Relaxed structures: HfMoPb2S4

A uniaxial stress strained HfMoPb2S4 along [1-100]. Positive strain is tensile. The atoms and the rest of the lattice relaxed, so that the only stress is the imposed one.

HfMoPb2S4 (P-6m2), +1.5% uniaxial strain along [1-100], relaxed in rev-vdW-DF2 (VASP):
{"group": "Amm2", "cell": {"a": 18.105, "b": 3.371, "c": 5.945}, "sites": [["Hf", "2b", 0.5, 0, 0.332], ["Mo", "2a", 0, 0, 0.6668], ["Pb", "4c", 0.2572, 0, 0.001], ["S", "4c", 0.0814, 0, 0.9991], ["S", "4c", 0.4114, 0, 0.0005]]}

HfMoPb2S4 (P-6m2), +3% uniaxial strain along [1-100], relaxed in rev-vdW-DF2 (VASP):
{"group": "Amm2", "cell": {"a": 18.01, "b": 3.362, "c": 6.033}, "sites": [["Hf", "2b", 0.5, 0, 0.3326], ["Mo", "2a", 0, 0, 0.6637], ["Pb", "4c", 0.256, 0, 0.0041], ["S", "4c", 0.0813, 0, 0.995], ["S", "4c", 0.4115, 0, 0.0028]]}

HfMoPb2S4 (P-6m2), +4.5% uniaxial strain along [1-100], relaxed in rev-vdW-DF2 (VASP):
{"group": "Amm2", "cell": {"a": 17.942, "b": 3.351, "c": 6.121}, "sites": [["Hf", "2b", 0.5, 0, 0.3318], ["Mo", "2a", 0, 0, 0.6629], ["Pb", "4c", 0.2552, 0, 0.0058], ["S", "4c", 0.0811, 0, 0.9932], ["S", "4c", 0.4116, 0, 0.0037]]}

HfMoPb2S4 (P-6m2), +4.5% uniaxial strain along [1-100], other dimensions held, relaxed in rev-vdW-DF2 (VASP):
{"group": "Amm2", "cell": {"a": 18.189, "b": 3.382, "c": 6.121}, "sites": [["Hf", "2b", 0.5, 0, 0.3309], ["Mo", "2a", 0, 0, 0.6657], ["Pb", "4c", 0.2572, 0, 0.0032], ["S", "4c", 0.0801, 0, 0.9967], ["S", "4c", 0.4127, 0, 0.0018]]}
